Orthorhombic Ca2MgCr2O7 from first principles

The starting structure is that of Ca3Ti2O7 (Cmc21), with Ti replaced by Cr, and the Ca on one of its sites replaced by Mg.

VASP relaxed the atoms and the lattice in PBE+U, with PBE PAW potentials (O, Mg, Ca_pv, Cr_pv), a 520 eV cutoff, Gaussian smearing of 0.05 eV, U = 3.7 eV on Cr d and 5×5×4 k-points along the computed cell's own vectors. r2SCAN was run once at that geometry, with no U, from the same starting spins. Its potential for Cr has the 3p shell in the core. The spins are collinear and spin–orbit coupling is left out, so no moment has an orbital part. An atom's moment is the part within a sphere round it, so the atoms' moments needn't add up to the cell's. In a test, such moments on V to Ni lay typically 0.2 to 0.4 μB from measured ordered moments. In a test, a search of spin orders like the one below ended with antiparallel spins for three in four known antiferromagnets, and with parallel ones for seven in eight ferromagnets.

Computing times, on virtual CPUs of a shared Intel Xeon server
Method | k-points | Work | Runs | Total CPU time
PBE+U (VASP) | 5×5×4 | 1 cell of 24 atoms, relaxed | 4 | 8.5 h
r2SCAN (VASP) | 5×5×4 | 1 cell of 24 atoms, fixed geometry | 1 | 2.1 h
A total includes any relaxation, mostly from another method's geometry, and further runs for band edges, spin states, other properties or references, whose cells and meshes can differ.

The PBE+U formation energy is against the pure elements, each relaxed by the same method but with no U on Cr. It includes the fitted corrections of Wang et al. (2021) that the Materials Project uses: −0.687 eV for each O and −1.999 eV for each Cr. In a test on known compounds, such values lay typically 0.05 eV per atom from measured enthalpies, and over 0.18 in one case of ten. It doesn't show whether the crystal is stable against other compounds.

The crystal is orthorhombic (Cmc21). Its 24-atom cell in fractional coordinates:
a, b, c = 9.981, 9.981, 5.384 Å; α, β, γ = 90°, 90°, 30.09°
O 0.8384 0.9394 0.198
O 0.1616 0.0606 0.698
O 0.9394 0.8384 0.698
O 0.0606 0.1616 0.198
O 0.3666 0.4856 0.3245
O 0.6334 0.5144 0.8245
O 0.4856 0.3666 0.8245
O 0.5144 0.6334 0.3245
O 0.1217 0.491 0.017
O 0.8783 0.509 0.517
O 0.1397 0.8603 0.9513
O 0.8603 0.1397 0.4513
O 0.509 0.8783 0.017
O 0.491 0.1217 0.517
Mg 0.7555 0.2445 0.0563
Mg 0.2445 0.7555 0.5563
Ca 0.4339 0.942 0.4494
Ca 0.5661 0.058 0.9494
Ca 0.058 0.5661 0.4494
Ca 0.942 0.4339 0.9494
Cr 0.8438 0.3446 0.5031
Cr 0.1562 0.6554 0.0031
Cr 0.3446 0.8438 0.0031
Cr 0.6554 0.1562 0.5031

Spin moments in μB, in the same order of atoms:
PBE+U: −0.04 −0.04 −0.04 −0.04 −0.07 −0.07 −0.07 −0.07 −0.02 −0.02 −0.05 −0.05 −0.02 −0.02 0.00 0.00 0.00 0.00 0.00 0.00 2.13 2.13 2.13 2.13
r2SCAN: −0.02 −0.02 −0.02 −0.02 −0.08 −0.08 −0.08 −0.08 0.00 0.00 −0.04 −0.04 0.00 0.00 0.00 0.00 0.00 0.00 0.00 0.00 2.08 2.08 2.08 2.08

Property | Method and value
Net spin moment of the 24-atom cell | PBE+U gives 8.00 μB, r2SCAN gives 8.00 μB
Formation energy | PBE+U gives −2.624 eV/atom
Volume | PBE+U gives 11.20 Å³ per atom

In PBE+U the state given has parallel spins, and a gap at the computed k-points. Its spins started with sizes of 4 μB on Cr. The crystal was first relaxed from a start with parallel spins, and two other patterns of signs were then tried at that geometry. The first state is the one given. The nearest other had antiparallel spins that cancel, and lay 23 meV per atom of Cr above it. An order that wasn't tried may lie lower. The relaxation kept the symmetry of the atoms and their starting spins. Any distortions of under 0.02 Å were then averaged out.